Computed properties of TlBiS (C2/m)

This crystal was derived from InBiS (C2/m) by replacing In by Tl.

How was it computed?
VASP relaxed the cell in r2SCAN+D3(BJ), with PBE PAW potentials (S, Tl_d, Bi_d), a 450 eV cutoff, Gaussian smearing of 0.1 eV. A copy was also relaxed with rev-vdW-DF2 (VASP).

Computing times, on virtual CPUs of a shared Intel Xeon server
Method | k-points | One run
r2SCAN+D3(BJ) (VASP) | 9×9×5 | not given
r2SCAN+D3(BJ) (GPAW) | 9×9×5 | 6.3 min on 8 CPUs
rev-vdW-DF2 (VASP) | 9×9×5 | not given
r2SCAN+rVV10 (VASP) | 9×9×5 | not given
MS1 (VASP) | 9×9×5 | not given
HSE06+D3(BJ) (VASP) | 5×5×3 | not given
One run is the wall time to compute the 6-atom cell from scratch, at fixed geometry with those k-points, plus any analysis of its bands, orbitals and charges, which differs between methods.

An atom moved by 1.1 Å as the cell relaxed, so its bonds may not be those that it was built with. The cell's proportions changed by 48% as it relaxed. The formation energy's elemental references include the S8 molecule. The density of states is a broadened average over interpolated bands, and can be 20% or more from the value at the Fermi level itself.

Where are the atoms?
The crystal is monoclinic (C2/m). Its primitive cell in POSCAR format:
TlBiS
1.0
5.9487 -1.7838 0.9956
5.9487 1.7838 0.9956
-2.1978 0 7.4835
S Tl Bi
2 2 2
Direct
0.3849 0.3849 0.1543
0.6151 0.6151 0.8457
0.1295 0.1295 0.1408
0.8705 0.8705 0.8592
0.1277 0.1277 0.5739
0.8723 0.8723 0.4261

What does the calculation predict?
Formation energy (eV/atom): r2SCAN+D3(BJ) gives −0.191, rev-vdW-DF2 gives −0.195
Volume per atom (Å³): r2SCAN+D3(BJ) gives 27.77, rev-vdW-DF2 gives 28.16
Density of states at E_F (states/eV per atom): r2SCAN+D3(BJ) gives 0.35, rev-vdW-DF2 gives 0.43

It has no band gap in r2SCAN+D3(BJ), and the states at the Fermi level are mainly Bi p and S p.